Relaxed structures: LiGaSTe

In LiGaSTe, a fraction x of the Te atoms was replaced by Se. Every composition used one cell of 8 atoms with 2 of these sites, and the atoms and the lattice relaxed.

LiGaSTe (I212121), relaxed in r2SCAN-L (VASP):
{"group": "I2_12_12_1", "cell": {"a": 5.812, "b": 6.092, "c": 10.942}, "sites": [["Ga", "4c", 0, 0.25, 0.1164], ["Li", "4c", 0, 0.25, 0.5878], ["S", "4b", 0.25, 0.4618, 0], ["Te", "4a", 0.2398, 0, 0.75]]}

Li2Ga2S2TeSe (C2), relaxed in PBEsol (our DFT code):
{"group": "C2", "cell": {"a": 12.09, "b": 5.676, "c": 5.948, "beta": 117.9}, "sites": [["Ga", "4c", 0.1296, 0.7613, 0.3873], ["Li", "4c", 0.1533, 0.2309, 0.8849], ["S", "4c", 0.2494, 0.508, 0.715], ["Se", "2b", 0, 0.0046, 0.5], ["Te", "2a", 0, 0.495, 0]]}

Li2Ga2S2TeSe (C2), relaxed in r2SCAN-L (VASP):
{"group": "C2", "cell": {"a": 12.18, "b": 5.69, "c": 5.927, "beta": 117.75}, "sites": [["Ga", "4c", 0.1305, 0.7609, 0.3869], ["Li", "4c", 0.1499, 0.2321, 0.8769], ["S", "4c", 0.2499, 0.0091, 0.2826], ["Se", "2b", 0, 0.0009, 0.5], ["Te", "2a", 0, 0.4949, 0]]}
